Relaxed structures: YPd4Ag

In YPd4Ag, every Pd atom was replaced by Li or Cu. Each began in the structure of YPd4Ag, and the atoms and the lattice relaxed within its symmetry.

YPd4Ag (F-43m), relaxed in PBEsol (our DFT code):
{"group": "F-43m", "cell": {"a": 7.419}, "sites": [["Ag", "4c", 0.25, 0.25, 0.25], ["Pd", "16e", 0.1246, 0.1246, 0.6246], ["Y", "4a", 0, 0, 0]]}

YPd4Ag (F-43m), relaxed in GAM (VASP):
{"group": "F-43m", "cell": {"a": 7.668}, "sites": [["Ag", "4c", 0.25, 0.25, 0.25], ["Pd", "16e", 0.1246, 0.1246, 0.6246], ["Y", "4a", 0, 0, 0]]}

YPd4Ag (F-43m), relaxed in optB86b-vdW (VASP):
{"group": "F-43m", "cell": {"a": 7.469}, "sites": [["Ag", "4c", 0.25, 0.25, 0.25], ["Pd", "16e", 0.1246, 0.1246, 0.6246], ["Y", "4a", 0, 0, 0]]}

YPd4Ag (F-43m), relaxed in r2SCAN+D3(BJ) (our DFT code):
{"group": "F-43m", "cell": {"a": 7.439}, "sites": [["Ag", "4c", 0.25, 0.25, 0.25], ["Pd", "16e", 0.1246, 0.1246, 0.6246], ["Y", "4a", 0, 0, 0]]}

YPd4Ag (F-43m), relaxed in HSE06 (our DFT code):
{"group": "F-43m", "cell": {"a": 7.498}, "sites": [["Ag", "4c", 0.25, 0.25, 0.25], ["Pd", "16e", 0.1246, 0.1246, 0.6246], ["Y", "4a", 0, 0, 0]]}

YPd4Ag (F-43m), relaxed in HISS (our DFT code):
{"group": "F-43m", "cell": {"a": 7.502}, "sites": [["Ag", "4c", 0.25, 0.25, 0.25], ["Pd", "16e", 0.1246, 0.1246, 0.6246], ["Y", "4a", 0, 0, 0]]}

YLi4Ag (F-43m), relaxed in PBEsol (our DFT code):
{"group": "F-43m", "cell": {"a": 7.557}, "sites": [["Ag", "4c", 0.25, 0.25, 0.25], ["Li", "16e", 0.1224, 0.1224, 0.6224], ["Y", "4a", 0, 0, 0]]}

YLi4Ag (F-43m), relaxed in optB86b-vdW (VASP):
{"group": "F-43m", "cell": {"a": 7.621}, "sites": [["Ag", "4c", 0.25, 0.25, 0.25], ["Li", "16e", 0.1227, 0.1227, 0.6227], ["Y", "4a", 0, 0, 0]]}

YLi4Ag (F-43m), relaxed in r2SCAN+D3(BJ) (our DFT code):
{"group": "F-43m", "cell": {"a": 7.566}, "sites": [["Ag", "4c", 0.25, 0.25, 0.25], ["Li", "16e", 0.1221, 0.1221, 0.6221], ["Y", "4a", 0, 0, 0]]}

YLi4Ag (F-43m), relaxed in HSE06 (our DFT code):
{"group": "F-43m", "cell": {"a": 7.69}, "sites": [["Ag", "4c", 0.25, 0.25, 0.25], ["Li", "16e", 0.1223, 0.1223, 0.6223], ["Y", "4a", 0, 0, 0]]}

YLi4Ag (F-43m), relaxed in HISS (our DFT code):
{"group": "F-43m", "cell": {"a": 7.74}, "sites": [["Ag", "4c", 0.25, 0.25, 0.25], ["Li", "16e", 0.1223, 0.1223, 0.6223], ["Y", "4a", 0, 0, 0]]}

YLi4Ag (F-43m), relaxed in WC (SIESTA):
{"group": "F-43m", "cell": {"a": 7.569}, "sites": [["Ag", "4c", 0.25, 0.25, 0.25], ["Li", "16e", 0.1226, 0.1226, 0.6226], ["Y", "4a", 0, 0, 0]]}

YCu4Ag (F-43m), relaxed in PBEsol (our DFT code):
{"group": "F-43m", "cell": {"a": 7.034}, "sites": [["Ag", "4c", 0.25, 0.25, 0.25], ["Cu", "16e", 0.124, 0.124, 0.624], ["Y", "4a", 0, 0, 0]]}

YCu4Ag (F-43m), relaxed in GAM (VASP):
{"group": "F-43m", "cell": {"a": 7.298}, "sites": [["Ag", "4c", 0.25, 0.25, 0.25], ["Cu", "16e", 0.1241, 0.1241, 0.6241], ["Y", "4a", 0, 0, 0]]}

YCu4Ag (F-43m), relaxed in optB86b-vdW (VASP):
{"group": "F-43m", "cell": {"a": 7.099}, "sites": [["Ag", "4c", 0.25, 0.25, 0.25], ["Cu", "16e", 0.124, 0.124, 0.624], ["Y", "4a", 0, 0, 0]]}

YCu4Ag (F-43m), relaxed in r2SCAN+D3(BJ) (our DFT code):
{"group": "F-43m", "cell": {"a": 7.033}, "sites": [["Ag", "4c", 0.25, 0.25, 0.25], ["Cu", "16e", 0.1239, 0.1239, 0.6239], ["Y", "4a", 0, 0, 0]]}

YCu4Ag (F-43m), relaxed in HSE06 (our DFT code):
{"group": "F-43m", "cell": {"a": 7.172}, "sites": [["Ag", "4c", 0.25, 0.25, 0.25], ["Cu", "16e", 0.1238, 0.1238, 0.6238], ["Y", "4a", 0, 0, 0]]}

YCu4Ag (F-43m), relaxed in HISS (our DFT code):
{"group": "F-43m", "cell": {"a": 7.171}, "sites": [["Ag", "4c", 0.25, 0.25, 0.25], ["Cu", "16e", 0.1238, 0.1238, 0.6238], ["Y", "4a", 0, 0, 0]]}

YCu4Ag (F-43m), held on the lattice of YPd4Ag, relaxed in r2SCAN (our DFT code):
{"group": "F-43m", "cell": {"a": 7.485}, "sites": [["Ag", "4c", 0.25, 0.25, 0.25], ["Cu", "16e", 0.1235, 0.1235, 0.6235], ["Y", "4a", 0, 0, 0]]}

YCu4Ag (F-43m), held on the lattice of YPd4Ag, relaxed in PBEsol (our DFT code):
{"group": "F-43m", "cell": {"a": 7.419}, "sites": [["Ag", "4c", 0.25, 0.25, 0.25], ["Cu", "16e", 0.1237, 0.1237, 0.6237], ["Y", "4a", 0, 0, 0]]}

YCu4Ag (F-43m), held on the lattice of YPd4Ag, relaxed in optB86b-vdW (VASP):
{"group": "F-43m", "cell": {"a": 7.469}, "sites": [["Ag", "4c", 0.25, 0.25, 0.25], ["Cu", "16e", 0.1238, 0.1238, 0.6238], ["Y", "4a", 0, 0, 0]]}

YCu4Ag (F-43m), held on the lattice of YPd4Ag, relaxed in r2SCAN+D3(BJ) (our DFT code):
{"group": "F-43m", "cell": {"a": 7.439}, "sites": [["Ag", "4c", 0.25, 0.25, 0.25], ["Cu", "16e", 0.1236, 0.1236, 0.6236], ["Y", "4a", 0, 0, 0]]}

YCu4Ag (F-43m), held on the lattice of YPd4Ag, relaxed in HSE06 (our DFT code):
{"group": "F-43m", "cell": {"a": 7.498}, "sites": [["Ag", "4c", 0.25, 0.25, 0.25], ["Cu", "16e", 0.1237, 0.1237, 0.6237], ["Y", "4a", 0, 0, 0]]}

YCu4Ag (F-43m), held on the lattice of YPd4Ag, relaxed in HISS (our DFT code):
{"group": "F-43m", "cell": {"a": 7.501}, "sites": [["Ag", "4c", 0.25, 0.25, 0.25], ["Cu", "16e", 0.1237, 0.1237, 0.6237], ["Y", "4a", 0, 0, 0]]}

YCu4Ag (F-43m), held on the lattice of YPd4Ag, relaxed in WC (SIESTA):
{"group": "F-43m", "cell": {"a": 7.427}, "sites": [["Ag", "4c", 0.25, 0.25, 0.25], ["Cu", "16e", 0.1237, 0.1237, 0.6237], ["Y", "4a", 0, 0, 0]]}
